Crystal record: Mo3WS12 (Cm)

Mo3WS12 was modelled from MoO3 (P21/m) by replacing 25% of the Mo by W in an ordered pattern, then replacing O by S.

We optimised the atoms and lattice with plane-wave r2SCAN+rVV10 in VASP, keeping the symmetry. We then ran the hybrid HSE06 (VASP) on the result.

Computing times, on virtual CPUs of a shared Intel Xeon server
Method | k-points | One run
r2SCAN+rVV10 (VASP) | 4×4×3 | 4.4 min on 8 CPUs
r2SCAN (VASP) | 4×4×3 | 8.7 min on 2 CPUs
LC-ωPBE (VASP) | 2×2×2 | 6.6 min on 12 CPUs
HSE06 (VASP) | 2×2×2 | 3.9 min on 12 CPUs
One run is the wall time to compute the 16-atom cell from scratch, at fixed geometry with those k-points, plus any analysis of its bands, orbitals and charges, which differs between methods.

The cell's proportions changed by 57% as it relaxed. A machine-learned potential finds that this structure, once disturbed, distorts and gains at least 10 meV per atom. Spin-orbit coupling is left out of the properties listed below, though the crystal holds W. The formation energy's elemental references include the S8 molecule. Optical values are for the mean permittivity over polarisations, from direct transitions, broadened by 0.1 eV or more, and lack excitons, local fields and phonons. They have a k-mesh of their own (6×6×4), which can leave them a few per cent off. For HSE06 they come from the transitions of r2SCAN+rVV10, all moved by the difference between the direct gaps, which can jump by a few tenths of an eV where that gap changes its k-point or its bands. The onset of absorption is not the band gap. In tests on known crystals, it was typically 23% too low in PBEsol and 8% too low in r2SCAN, but 9% too high with the hybrid HSE06.

The crystal is monoclinic (Cm). Its primitive cell in extended XYZ format, in Å:
16
Lattice="1.2506 -7.3492 -0.1279 7.3925 -0.9618 -0.1279 -2.7045 2.6006 7.3139" pbc="T T T"
S 4.98 -3.252 3.379
S 0.654 0.908 3.508
S 5.289 -6.623 3.552
S 0.968 -2.466 3.68
S 2.998 -1.346 1.322
S 7.321 -5.503 1.217
S -1.371 -0.19 5.855
S 2.922 -4.375 5.727
S 2.404 -0.775 6.268
S -0.693 -3.944 6.264
S 6.61 -1.753 0.794
S 3.546 -4.939 0.794
W 4.524 -2.813 1.345
Mo 1.444 -5.998 1.362
Mo 4.497 0.296 5.7
Mo 1.416 -2.908 5.7

Band gap (eV): r2SCAN+rVV10 gives 0.59, HSE06 gives 1.17
Formation energy (eV/atom): r2SCAN+rVV10 gives −0.395
Volume per atom (Å³): r2SCAN+rVV10 gives 24.02
Onset of strong absorption (10 per μm), in eV: r2SCAN+rVV10 gives 1.49, HSE06 gives 1.98

In r2SCAN+rVV10 the gap is indirect; the valence edge is mainly S p; the conduction edge is mainly Mo d and S p. LC-ωPBE typically makes a semiconductor's gap 4.5 eV too wide. The hybrid LC-ωPBE in the program VASP disagrees on the band gap, giving 5.76 eV.